Crystal record: ErMnIr4 (F-43m)

ErMnIr4 was built from YMnCo4 (F-43m) by replacing Y by Er, then replacing Co by Ir.

Method
Structure relaxed by PBEsol in our DFT code. Also run on that structure: the hybrid HSE06 (our DFT code).

Computing times, on virtual CPUs of a shared Intel Xeon server
Method | k-points | One run
PBEsol (our DFT code) | 9×9×9 | 2.2 min on 2 CPUs
r2SCAN (VASP) | 9×9×9 | not given
HSE06 (our DFT code) | 7×7×7 | 3.4 min on 8 CPUs
PBEsol+DMFT (w2dynamics) | 14×14×14 | not given
One run is the wall time to compute the 6-atom cell from scratch, at fixed geometry with those k-points, plus any analysis of its bands, orbitals and charges, which differs between methods. DMFT's k-points and times are for primitive cells, which can have fewer atoms, and one run covers its bands and all the iterations of its loop.

The formation energy's elemental references include antiferromagnetic fcc Mn. PBEsol: Without U the 4f levels lie too near the Fermi level. HSE06: An open 4f shell can settle in one of several states, which need not be the lowest. HSE06 tends to make a metal's bands too wide and its moments too large, so a GGA is often nearer to measurement. The density of states is a broadened average over interpolated bands, and can be 20% or more from the value at the Fermi level itself. Bulk ErMnIr4 was computed with parallel spins. At its relaxed geometry under PBEsol, the lower of two antiparallel starts ends about 20 meV per magnetic atom lower, so the moment, gap and stability given are not the ground state's.

Properties
Property | Method and value
Formation energy (eV/atom) | PBEsol gives −0.203
Spin moment per atom (μB) | PBEsol gives 1.29, HSE06 gives 1.33
Volume per atom (Å³) | PBEsol gives 16.50
Density of states at E_F (states/eV per atom) | PBEsol gives 1.80, HSE06 gives 0.67

It has no band gap in PBEsol, and the states at the Fermi level are mainly Er f and Ir d. It has none in HSE06 either. All-electron PBEsol in the program FLEUR disagrees on the density of states at E_F, giving 3.28 states/eV per atom. r2SCAN in the program VASP disagrees on the formation energy, giving −0.548 eV/atom. Dynamical mean-field theory (PBEsol+DMFT in w2dynamics; U = 6 eV and J = 0.76 eV on Mn d; no 4f states) describes the paramagnet at 600 K. Such results depend on U and J. The paramagnet is a metal whose carriers scatter off the localised d electrons of Mn, so no mass enhancement is given. It has unscreened d moments of up to 4.1 μB.

Stability
At 0 K, the machine-learned potential PET-OMat-S finds it unstable, with imaginary vibration at the zone centre (down to 34i cm⁻¹).

Structure
The crystal is cubic (F-43m). Its primitive cell in extended XYZ format, in Å:
6
Lattice="0 3.6718 3.6718 3.6718 0 3.6718 3.6718 3.6718 0" pbc="T T T"
Mn 5.508 5.508 5.508
Ir 4.588 2.756 4.588
Ir 4.588 4.588 2.756
Ir 2.756 2.756 2.756
Ir 2.756 4.588 4.588
Er 0 0 0